Sc8AlInN10 (P2/m)

Sc8AlInN10 was derived from Sc4InN5 (R-3m; itself made from ScN by substitution) by replacing 50% of the In by Al in an ordered pattern.

LDA: plane-wave DFT (VASP), gave the structure
HSE03: hybrid DFT (VASP), at the LDA geometry
PET-OMAD-S: machine-learned potential, relaxed for itself

Computing times, on virtual CPUs of a shared server
Method | k-points | One run
LDA (VASP) | 7×4×2 | 5.2 min on 2 CPUs
LAK (VASP) | 7×4×2 | 7 min on 6 CPUs
HSE03 (VASP) | 4×2×1 | 10 min on 6 CPUs
PET-OMAD-S | n/a | under 1 s on 1 CPU
One run is the wall time to compute the 20-atom cell from scratch, at fixed geometry with those k-points, plus any analysis of its bands, orbitals and charges, which differs between methods.

The HSE03 k-mesh misses a band edge, which was reached by a step of 0.23 eV along the LDA bands.

The crystal is monoclinic (P2/m). Its primitive cell in POSCAR format:
Sc8AlInN10
1.0
-1.5676 2.7151 0
4.704 2.7159 -0.0064
-1.555 -0.8978 -12.6759
N Sc Al In
10 8 1 1
Direct
0 0.8967 0.701
0.5 0.4027 0.7034
0 0.2802 0.9008
0.5 0.8161 0.9056
0 0.7198 0.0992
0.5 0.1839 0.0944
0 0.1033 0.299
0.5 0.5973 0.2966
0.5 0 0.5
0 0.5 0.5
0 0.2 0.6011
0.5 0.6998 0.601
0.5 0.0984 0.8032
0 0.6023 0.8039
0.5 0.9016 0.1968
0 0.3977 0.1961
0 0.8 0.3989
0.5 0.3002 0.399
0 0 0
0.5 0.5 0

Property | Method and value
Band gap (eV) | LDA gives 0.23, HSE03 gives 1.12
Formation energy (eV/atom) | LDA gives −1.978, PET-OMAD-S gives −1.764
Volume per atom (Å³) | LDA gives 10.79, PET-OMAD-S gives 11.01
Bulk modulus (GPa) | LDA gives 227, PET-OMAD-S gives 196

The LDA gap is so narrow that the bands may be crossed or inverted.

At 0 K, LDA finds no imaginary vibration at the zone centre. Its LDA energy of mixing from Sc4InN5 and Sc4AlN5 in the R-3m structure is +12 meV/atom.